Relaxed structures: NaSn5

The amount of Cd in NaSn5 was varied, by putting it in place of one Sn atom (5-fold site) in cells of 24 and 12 atoms. In each cell the atoms and the lattice relaxed.

NaSn5 (P-421m), relaxed in PBEsol (VASP):
{"group": "P-42_1m", "cell": {"a": 6.313, "c": 8.718}, "sites": [["Na", "2c", 0, 0.5, 0.7973], ["Sn", "2a", 0, 0, 0], ["Sn", "4e", 0.1576, 0.3424, 0.187], ["Sn", "4e", 0.2453, 0.7453, 0.4941]]}

NaSn5 (P-421m), relaxed in LDA (GPAW):
{"group": "P-42_1m", "cell": {"a": 6.231, "c": 8.618}, "sites": [["Na", "2c", 0, 0.5, 0.7951], ["Sn", "2a", 0, 0, 0], ["Sn", "4e", 0.1578, 0.3422, 0.1859], ["Sn", "4e", 0.2478, 0.7478, 0.4953]]}

Cd substituting for Sn (5-fold site) in NaSn5 (P-421m), 5% Cd, relaxed in PBEsol (VASP):
24
Lattice="6.232 6.232 -0.0336 6.2257 -6.2257 0 0.0196 -6.2061 -9.0093" pbc="T T T"
Sn 9.277 -3.023 -8.949
Sn 6.316 -0.062 -8.949
Sn 4.087 -5.251 -7.467
Sn 10.326 -5.238 -7.459
Sn 8.36 -7.204 -7.418
Na 6.278 -3.06 -7.252
Na 6.223 -9.341 -7.227
Cd 8.39 -0.949 -7.227
Sn 4.71 -4.628 -4.73
Sn 7.762 -7.803 -4.627
Sn 10.88 -4.684 -4.646
Sn 7.762 -1.577 -4.525
Sn 10.854 -1.55 -4.501
Sn 7.788 1.515 -4.501
Sn 7.782 -4.677 -4.392
Sn 4.661 -1.556 -4.392
Na 9.77 0.431 -1.9
Sn 11.465 -2.108 -1.699
Na 2.993 -0.12 -1.732
Sn 7.23 2.126 -1.699
Sn 7.173 -4.143 -1.603
Sn 5.196 -2.166 -1.603
Sn 9.353 -3.1 -0.059
Sn 6.239 0.015 -0.059

Cd substituting for Sn (5-fold site) in NaSn5 (P-421m), 5% Cd, relaxed in LDA (CP2K):
24
Lattice="6.1424 6.1424 -0.0127 6.141 -6.141 0 0.0067 -6.1343 -8.9835" pbc="T T T"
Sn 9.162 -3.041 -8.923
Sn 6.171 -0.05 -8.923
Sn 8.228 -7.124 -7.426
Sn 4.015 -5.197 -7.443
Sn 10.162 -5.191 -7.427
Cd 8.241 -0.97 -7.324
Na 6.206 -3.005 -7.199
Na 6.119 -9.234 -7.089
Sn 4.626 -4.585 -4.763
Sn 7.697 -7.655 -4.663
Sn 10.674 -4.679 -4.648
Sn 7.716 -1.496 -4.641
Sn 10.734 -1.582 -4.393
Sn 7.63 1.523 -4.393
Sn 7.636 -4.56 -4.308
Sn 4.652 -1.575 -4.308
Na 9.751 0.54 -1.95
Na 2.727 -0.343 -1.732
Sn 7.097 -4.062 -1.555
Sn 5.149 -2.114 -1.555
Sn 11.297 -2.086 -1.638
Sn 7.125 2.086 -1.638
Sn 6.141 0.022 -0.027
Sn 3.093 3.071 -0.027

Cd substituting for Sn (5-fold site) in NaSn5 (P-421m), 10% Cd, relaxed in PBEsol (VASP):
12
Lattice="0.0294 -6.3139 0.1049 6.3139 -0.0294 -0.1049 -0.1505 -0.1505 8.4791" pbc="T T T"
Sn 3.173 -3.071 0.062
Sn 0.13 -6.313 0.167
Sn 4.193 -5.322 1.49
Na 0.059 -3.113 1.65
Cd 2.21 -0.962 1.748
Sn 4.482 -1.617 4.014
Sn 1.584 -5.004 4.119
Sn 4.718 -4.797 4.304
Sn 1.323 -1.849 4.433
Sn 5.178 -2.329 6.804
Na 3.103 -6.412 6.904
Sn 0.872 -4.308 6.909

Cd substituting for Sn (5-fold site) in NaSn5 (P-421m), 10% Cd, relaxed in LDA (GPAW):
12
Lattice="0.0313 -6.2271 0.1094 6.2271 -0.0313 -0.1094 -0.1562 -0.1562 8.3764" pbc="T T T"
Sn 3.144 -3.011 0.07
Sn 0.149 -6.213 0.18
Sn 4.132 -5.255 1.448
Na 0.061 -3.069 1.639
Cd 2.18 -0.949 1.727
Sn 4.42 -1.632 3.975
Sn 1.529 -4.937 4.084
Sn 4.623 -4.764 4.232
Sn 1.311 -1.818 4.355
Sn 5.115 -2.29 6.734
Na 3.039 -6.348 6.812
Sn 0.87 -4.241 6.843
